Relaxed structures: BiAlO3

In BiAlO3, one Bi atom in 8 was replaced by Li, Cr or Ga. All runs used one cell of 40 atoms, in which the atoms and the lattice relaxed.

Li substituting for Bi in BiAlO3 (R3c), 1 in 8, relaxed in r2SCAN (VASP):
{"group": "R3", "cell": {"a": 10.666, "c": 13.18}, "sites": [["Al", "3a", 0, 0, 0.2165], ["Al", "3a", 0, 0, 0.7205], ["Al", "9b", 0.0092, 0.5043, 0.72], ["Al", "9b", 0.1676, 0.8286, 0.5553], ["Bi", "3a", 0, 0, 0.4894], ["Bi", "9b", 0.0004, 0.4996, 0.4929], ["Bi", "9b", 0.0039, 0.5017, 0.9895], ["Li", "3a", 0, 0, 0.0155], ["O", "9b", 0.0034, 0.2817, 0.9606], ["O", "9b", 0.0037, 0.7228, 0.4603], ["O", "9b", 0.0058, 0.2257, 0.4594], ["O", "9b", 0.0081, 0.7858, 0.9591], ["O", "9b", 0.0524, 0.1649, 0.1333], ["O", "9b", 0.0533, 0.891, 0.6259], ["O", "9b", 0.1715, 0.1118, 0.2956], ["O", "9b", 0.1731, 0.058, 0.7912]]}

Li substituting for Bi in BiAlO3 (R3c), 1 in 8, relaxed in PBEsol (VASP):
{"group": "R3", "cell": {"a": 10.661, "c": 13.126}, "sites": [["Al", "3a", 0, 0, 0.2171], ["Al", "3a", 0, 0, 0.72], ["Al", "9b", 0.0087, 0.5044, 0.7201], ["Al", "9b", 0.1673, 0.8283, 0.555], ["Bi", "3a", 0, 0, 0.487], ["Bi", "9b", 0.0005, 0.4996, 0.4912], ["Bi", "9b", 0.0041, 0.5015, 0.9871], ["Li", "3a", 0, 0, 0.0088], ["O", "9b", 0.0024, 0.282, 0.9621], ["O", "9b", 0.0045, 0.7218, 0.4606], ["O", "9b", 0.0054, 0.2241, 0.4609], ["O", "9b", 0.0085, 0.7886, 0.9593], ["O", "9b", 0.0507, 0.8886, 0.6262], ["O", "9b", 0.0534, 0.1662, 0.1353], ["O", "9b", 0.1714, 0.1119, 0.2973], ["O", "9b", 0.1733, 0.0561, 0.791]]}

Cr substituting for Bi in BiAlO3 (R3c), 1 in 8, spin-polarized, relaxed in r2SCAN (VASP):
{"group": "R3", "cell": {"a": 10.662, "c": 13.27}, "sites": [["Al", "3a", 0, 0, 0.2241], ["Al", "3a", 0, 0, 0.7203], ["Al", "9b", 0.0062, 0.5028, 0.7196], ["Al", "9b", 0.1691, 0.3388, 0.5552], ["Bi", "3a", 0, 0, 0.4929], ["Bi", "9b", 0.0076, 0.5057, 0.4927], ["Bi", "9b", 0.1622, 0.3351, 0.3255], ["Cr", "3a", 0, 0, 0.0244], ["O", "9b", 0.0004, 0.7236, 0.4633], ["O", "9b", 0.0032, 0.7994, 0.9626], ["O", "9b", 0.0053, 0.2309, 0.4583], ["O", "9b", 0.0059, 0.282, 0.9592], ["O", "9b", 0.0466, 0.154, 0.1237], ["O", "9b", 0.0623, 0.8986, 0.626], ["O", "9b", 0.1728, 0.066, 0.7909], ["O", "9b", 0.1748, 0.1143, 0.2929]]}

Cr substituting for Bi in BiAlO3 (R3c), 1 in 8, spin-polarized, relaxed in PBEsol (VASP):
{"group": "R3", "cell": {"a": 10.651, "c": 13.222}, "sites": [["Al", "3a", 0, 0, 0.2246], ["Al", "3a", 0, 0, 0.7199], ["Al", "9b", 0.0064, 0.5027, 0.7194], ["Al", "9b", 0.1695, 0.3391, 0.5551], ["Bi", "3a", 0, 0, 0.4904], ["Bi", "9b", 0.0084, 0.5056, 0.4907], ["Bi", "9b", 0.1634, 0.3358, 0.3233], ["Cr", "3a", 0, 0, 0.0248], ["O", "9b", 0.0027, 0.8025, 0.9638], ["O", "9b", 0.0054, 0.2292, 0.459], ["O", "9b", 0.0059, 0.2837, 0.9596], ["O", "9b", 0.0435, 0.1532, 0.1239], ["O", "9b", 0.0553, 0.6672, 0.1311], ["O", "9b", 0.0607, 0.8966, 0.6268], ["O", "9b", 0.1733, 0.0654, 0.791], ["O", "9b", 0.1749, 0.1162, 0.2937]]}

Ga substituting for Bi in BiAlO3 (R3c), 1 in 8, relaxed in r2SCAN (VASP):
{"group": "R3", "cell": {"a": 10.65, "c": 13.251}, "sites": [["Al", "3a", 0, 0, 0.2233], ["Al", "3a", 0, 0, 0.7204], ["Al", "9b", 0.0069, 0.5024, 0.7207], ["Al", "9b", 0.1697, 0.3404, 0.5541], ["Bi", "3a", 0, 0, 0.4922], ["Bi", "9b", 0.0036, 0.5011, 0.4908], ["Bi", "9b", 0.1625, 0.3355, 0.324], ["Ga", "3a", 0, 0, 0.019], ["O", "9b", 0, 0.721, 0.464], ["O", "9b", 0.0018, 0.8086, 0.9641], ["O", "9b", 0.0059, 0.2832, 0.9594], ["O", "9b", 0.0061, 0.2305, 0.4585], ["O", "9b", 0.0459, 0.156, 0.1266], ["O", "9b", 0.0616, 0.8968, 0.6257], ["O", "9b", 0.1731, 0.0647, 0.79], ["O", "9b", 0.1763, 0.1164, 0.2941]]}

Ga substituting for Bi in BiAlO3 (R3c), 1 in 8, relaxed in PBEsol (VASP):
{"group": "R3", "cell": {"a": 10.644, "c": 13.201}, "sites": [["Al", "3a", 0, 0, 0.2237], ["Al", "3a", 0, 0, 0.7199], ["Al", "9b", 0.0067, 0.5023, 0.7207], ["Al", "9b", 0.1699, 0.3403, 0.5539], ["Bi", "3a", 0, 0, 0.4897], ["Bi", "9b", 0.004, 0.5008, 0.4889], ["Bi", "9b", 0.1632, 0.3357, 0.3218], ["Ga", "3a", 0, 0, 0.0173], ["O", "9b", 0.0018, 0.8103, 0.9646], ["O", "9b", 0.0055, 0.2838, 0.9602], ["O", "9b", 0.0059, 0.2287, 0.4595], ["O", "9b", 0.045, 0.1562, 0.1276], ["O", "9b", 0.0528, 0.6667, 0.1314], ["O", "9b", 0.0595, 0.8945, 0.6263], ["O", "9b", 0.1734, 0.0635, 0.7901], ["O", "9b", 0.1763, 0.1176, 0.2951]]}
